Relaxed structures: Ge

In pure Ge, one Ge atom in 32 was replaced by Si, P or As. All runs used one cell of 32 atoms, in which the atoms and the lattice relaxed.

Si substituting for Ge in Ge (Fd-3m), 1 in 32, relaxed in r2SCAN (VASP):
{"group": "I-43m", "cell": {"a": 11.329}, "sites": [["Ge", "6b", 0, 0, 0.5], ["Ge", "8c", 0.1229, 0.1229, 0.8771], ["Ge", "24g", 0, 0.2494, 0.2494], ["Ge", "24g", 0.125, 0.3747, 0.6253], ["Si", "2a", 0, 0, 0]]}

Si substituting for Ge in Ge (Fd-3m), 1 in 32, relaxed in PBEsol (GPAW):
{"group": "I-43m", "cell": {"a": 11.36}, "sites": [["Ge", "6b", 0, 0, 0.5], ["Ge", "8c", 0.1229, 0.1229, 0.8771], ["Ge", "24g", 0, 0.2494, 0.2494], ["Ge", "24g", 0.125, 0.3747, 0.6253], ["Si", "2a", 0, 0, 0]]}

Si substituting for Ge in Ge (Fd-3m), 1 in 32, relaxed in LDA (CP2K):
{"group": "I-43m", "cell": {"a": 11.17}, "sites": [["Ge", "6b", 0, 0, 0.5], ["Ge", "8c", 0.1232, 0.1232, 0.1232], ["Ge", "24g", 0, 0.2495, 0.7505], ["Ge", "24g", 0.125, 0.3747, 0.3747], ["Si", "2a", 0, 0, 0]]}

P substituting for Ge in Ge (Fd-3m), 1 in 32, relaxed in r2SCAN (VASP):
{"group": "I-43m", "cell": {"a": 11.355}, "sites": [["Ge", "6b", 0, 0, 0.5], ["Ge", "8c", 0.1234, 0.1234, 0.1234], ["Ge", "24g", 0.0019, 0.2492, 0.7508], ["Ge", "24g", 0.1244, 0.3741, 0.3741], ["P", "2a", 0, 0, 0]]}

P substituting for Ge in Ge (Fd-3m), 1 in 32, relaxed in LDA (CP2K):
{"group": "I-43m", "cell": {"a": 11.179}, "sites": [["Ge", "6b", 0, 0, 0.5], ["Ge", "8c", 0.1237, 0.1237, 0.1237], ["Ge", "24g", 0.0018, 0.2493, 0.7507], ["Ge", "24g", 0.1245, 0.3742, 0.3742], ["P", "2a", 0, 0, 0]]}

As substituting for Ge in Ge (Fd-3m), 1 in 32, relaxed in r2SCAN (VASP):
{"group": "I-43m", "cell": {"a": 11.385}, "sites": [["As", "2a", 0, 0, 0], ["Ge", "6b", 0, 0, 0.5], ["Ge", "8c", 0.1274, 0.1274, 0.8726], ["Ge", "24g", 0.0016, 0.2503, 0.2503], ["Ge", "24g", 0.1245, 0.3748, 0.6252]]}

As substituting for Ge in Ge (Fd-3m), 1 in 32, relaxed in PBEsol (GPAW):
{"group": "I-43m", "cell": {"a": 11.408}, "sites": [["As", "2a", 0, 0, 0], ["Ge", "6b", 0, 0, 0.5], ["Ge", "8c", 0.1273, 0.1273, 0.1273], ["Ge", "24g", 0.0016, 0.2503, 0.7497], ["Ge", "24g", 0.1245, 0.3748, 0.3748]]}

As substituting for Ge in Ge (Fd-3m), 1 in 32, relaxed in LDA (CP2K):
{"group": "I-43m", "cell": {"a": 11.211}, "sites": [["As", "2a", 0, 0, 0], ["Ge", "6b", 0, 0, 0.5], ["Ge", "8c", 0.1278, 0.1278, 0.8722], ["Ge", "24g", 0.0015, 0.2504, 0.2504], ["Ge", "24g", 0.1246, 0.3748, 0.6252]]}
